Crystal record: Nb3MoSe6Te2 (Pm)

Nb3MoSe6Te2 was built from W3MoSe6Te2 (Pm; itself made from WSe2 by substitution) by replacing W by Nb.

Structure relaxed by rev-vdW-DF2 in the program VASP.

Computing times, on virtual CPUs of a shared server
Method | k-points | One run
rev-vdW-DF2 (VASP) | 5×9×2 | 2.3 min on 12 CPUs
One run is the wall time to compute the 12-atom cell from scratch, at fixed geometry with those k-points, plus any analysis of its bands, orbitals and charges, which differs between methods.

The density of states is a broadened average over interpolated bands, and can be 20% or more from the value at the Fermi level itself. The orbitals' densities at the program's own Fermi level add up to more than the rev-vdW-DF2 density of states. Two such values in three are over 10% too low, and some by half.

The crystal is monoclinic, Pm (No. 6), with a = 6.017 Å, b = 3.467 Å, c = 13.194 Å, β = 90.4°. Its sites are Se 1b (0.841, 1/2, 0.1192), 1b (0.162, 1/2, 0.6165), 1b (0.844, 1/2, 0.3754), 1b (0.162, 1/2, 0.8761), 1a (0.336, 0, 0.1281), 1a (0.656, 0, 0.6241); Mo 1b (0.161, 1/2, 0.2468); Te 1a (0.338, 0, 0.3869), 1a (0.661, 0, 0.8902); Nb 1b (0.839, 1/2, 0.7440), 1a (0.686, 0, 0.2465), 1a (0.314, 0, 0.7463).

Property | rev-vdW-DF2
Formation energy (eV/atom) | −0.706
Volume per atom (Å³) | 22.94
Density of states within 0.4 eV of E_F (states/eV per atom) | 0.63

It has no band gap in rev-vdW-DF2.